Relaxed structures: SrSe

In SrSe, a fraction x of the Se atoms was replaced by S. Every composition used one cell of 8 atoms with 4 of these sites, and the atoms and the lattice relaxed.

Sr4Se3S (Pm-3m), relaxed in LDA (VASP):
{"group": "Pm-3m", "cell": {"a": 6.083}, "sites": [["S", "1b", 0.5, 0.5, 0.5], ["Se", "3d", 0, 0, 0.5], ["Sr", "1a", 0, 0, 0], ["Sr", "3c", 0, 0.5, 0.5]]}

Sr4Se3S (Pm-3m), relaxed in r2SCAN+D3(BJ) (VASP):
{"group": "Pm-3m", "cell": {"a": 6.186}, "sites": [["S", "1b", 0.5, 0.5, 0.5], ["Se", "3d", 0, 0, 0.5], ["Sr", "1a", 0, 0, 0], ["Sr", "3c", 0, 0.5, 0.5]]}

Sr2SeS (P4/mmm), relaxed in r2SCAN+D3(BJ) (VASP):
{"group": "P4/mmm", "cell": {"a": 4.335, "c": 6.131}, "sites": [["S", "1b", 0, 0, 0.5], ["Se", "1c", 0.5, 0.5, 0], ["Sr", "1a", 0, 0, 0], ["Sr", "1d", 0.5, 0.5, 0.5]]}

Sr4SeS3 (Pm-3m), relaxed in LDA (VASP):
{"group": "Pm-3m", "cell": {"a": 5.973}, "sites": [["S", "3c", 0, 0.5, 0.5], ["Se", "1a", 0, 0, 0], ["Sr", "1b", 0.5, 0.5, 0.5], ["Sr", "3d", 0, 0, 0.5]]}

Sr4SeS3 (Pm-3m), relaxed in r2SCAN+D3(BJ) (VASP):
{"group": "Pm-3m", "cell": {"a": 6.074}, "sites": [["S", "3c", 0, 0.5, 0.5], ["Se", "1a", 0, 0, 0], ["Sr", "1b", 0.5, 0.5, 0.5], ["Sr", "3d", 0, 0, 0.5]]}
